Relaxed structures: SrSi2

In SrSi2, one Si atom in 16 was replaced by Al, Ge or As. All runs used one cell of 24 atoms, in which the atoms and the lattice relaxed.

Al substituting for Si in SrSi2 (P4132), 1 in 16, relaxed in r2SCAN:
{"group": "R3", "cell": {"a": 9.297, "c": 22.665}, "sites": [["Al", "3a", 0, 0, 0.6642], ["Si", "3a", 0, 0, 0.1637], ["Si", "3a", 0, 0, 0.4625], ["Si", "3a", 0, 0, 0.96], ["Si", "9b", 0.0517, 0.4522, 0.6117], ["Si", "9b", 0.0561, 0.4472, 0.1123], ["Si", "9b", 0.1069, 0.3805, 0.3468], ["Si", "9b", 0.1154, 0.3865, 0.8463], ["Sr", "3a", 0, 0, 0.3136], ["Sr", "3a", 0, 0, 0.8141], ["Sr", "9b", 0.0825, 0.6689, 0.7285], ["Sr", "9b", 0.0827, 0.6672, 0.2284]]}

Al substituting for Si in SrSi2 (P4132), 1 in 16, relaxed in PBE:
{"group": "R3", "cell": {"a": 9.324, "c": 22.727}, "sites": [["Al", "3a", 0, 0, 0.6638], ["Si", "3a", 0, 0, 0.1633], ["Si", "3a", 0, 0, 0.4629], ["Si", "3a", 0, 0, 0.9604], ["Si", "9b", 0.0512, 0.4527, 0.6119], ["Si", "9b", 0.0556, 0.4477, 0.1124], ["Si", "9b", 0.1073, 0.3799, 0.3467], ["Si", "9b", 0.1159, 0.386, 0.8462], ["Sr", "3a", 0, 0, 0.3135], ["Sr", "3a", 0, 0, 0.8141], ["Sr", "9b", 0.0826, 0.6692, 0.7285], ["Sr", "9b", 0.0829, 0.6674, 0.2284]]}

Ge substituting for Si in SrSi2 (P4132), 1 in 16, relaxed in PBE:
{"group": "R3", "cell": {"a": 9.31, "c": 22.75}, "sites": [["Ge", "3a", 0, 0, 0.6623], ["Si", "3a", 0, 0, 0.1635], ["Si", "3a", 0, 0, 0.4621], ["Si", "3a", 0, 0, 0.9609], ["Si", "9b", 0.0526, 0.4496, 0.612], ["Si", "9b", 0.0533, 0.4486, 0.1129], ["Si", "9b", 0.1099, 0.3775, 0.3469], ["Si", "9b", 0.1157, 0.3852, 0.8464], ["Sr", "3a", 0, 0, 0.3118], ["Sr", "3a", 0, 0, 0.8124], ["Sr", "9b", 0.083, 0.6667, 0.7288], ["Sr", "9b", 0.0831, 0.6682, 0.2287]]}

As substituting for Si in SrSi2 (P4132), 1 in 16, relaxed in PBE:
{"group": "R3", "cell": {"a": 9.343, "c": 22.72}, "sites": [["As", "3a", 0, 0, 0.6725], ["Si", "3a", 0, 0, 0.1615], ["Si", "3a", 0, 0, 0.4632], ["Si", "3a", 0, 0, 0.9603], ["Si", "9b", 0.0533, 0.4536, 0.6099], ["Si", "9b", 0.0541, 0.4466, 0.1134], ["Si", "9b", 0.0988, 0.3688, 0.3464], ["Si", "9b", 0.1206, 0.3866, 0.8452], ["Sr", "3a", 0, 0, 0.3077], ["Sr", "3a", 0, 0, 0.8151], ["Sr", "9b", 0.0034, 0.7484, 0.0618], ["Sr", "9b", 0.0875, 0.6702, 0.23]]}
